Relaxed structures: SrSi2

In SrSi2, every Sr atom was replaced by Ca or La. Each began in the structure of SrSi2, and the atoms and the lattice relaxed within its symmetry.

LaSi2 (I41/amd), held on the lattice of SrSi2, relaxed in PBEsol (our DFT code):
{"group": "I4_1/amd", "origin": 2, "cell": {"a": 4.387, "c": 13.736}, "sites": [["La", "4a", 0, 0.25, 0.875], ["Si", "8e", 0, 0.25, 0.2894]]}

LaSi2 (I41/amd), held on the lattice of SrSi2, relaxed in PBE (VASP):
{"group": "I4_1/amd", "origin": 2, "cell": {"a": 4.464, "c": 13.843}, "sites": [["La", "4a", 0, 0.25, 0.875], ["Si", "8e", 0, 0.25, 0.2894]]}

LaSi2 (I41/amd), held on the lattice of SrSi2, relaxed in r2SCAN (our DFT code):
{"group": "I4_1/amd", "origin": 2, "cell": {"a": 4.447, "c": 13.823}, "sites": [["La", "4a", 0, 0.25, 0.875], ["Si", "8e", 0, 0.25, 0.2898]]}
